TaVSi2 (R-3m)

TaVSi2 was built from TaNbSi2 (R-3m; itself made from TaC by substitution) by replacing Nb by V.

How was it computed?
Structure relaxed by PBEsol in a DFT program. Also run on that structure: r2SCAN. Relaxed separately: the machine-learned potential MACE-MPA-0.

Computing times, on virtual CPUs of a shared Intel Xeon (Granite Rapids) server
Method | k-points | One run
PBEsol | 11×11×11 | 32 s on 1 CPU
r2SCAN | 11×11×11 | 90 s on 1 CPU
MACE-MPA-0 | n/a | under 1 s on 1 CPU
One run is the wall time to compute the 4-atom cell from scratch, at fixed geometry with those k-points, plus any analysis of its bands, orbitals and charges, which differs between methods.

A machine-learned potential finds that this structure, once disturbed, distorts and gains at least 318 meV per atom. The density of states is a broadened average over interpolated bands, and can be 20% or more from the value at the Fermi level itself. The Fermi velocity is from interpolated bands, which at times puts it 10 to 20% too low.

What does the calculation predict?
Property | PBEsol | MACE-MPA-0 | r2SCAN
Formation energy (eV/atom) | −0.063 | −0.072 | n/a
Volume per atom (Å³) | 15.31 | 15.08 | n/a
Bulk modulus (GPa) | n/a | 122 | n/a
Density of states at E_F (states/eV per atom) | 0.77 | n/a | 0.71
Mean Fermi velocity (10⁵ m/s) | 4.3 | n/a | 4.7

It has no band gap in PBEsol, and the states at the Fermi level are mainly V d and Ta d.

What is known of its stability?
At 0 K, MACE-MPA-0 finds it unstable, with imaginary vibration in a supercell of 32 atoms (down to 96i cm⁻¹).

Where are the atoms?
Trigonal, R-3m (No. 166, hexagonal axes), with a = 3.553 Å, c = 16.800 Å
Si 6c (0, 0, 0.2571)
V 3a (0, 0, 0)
Ta 3b (0, 0, 1/2)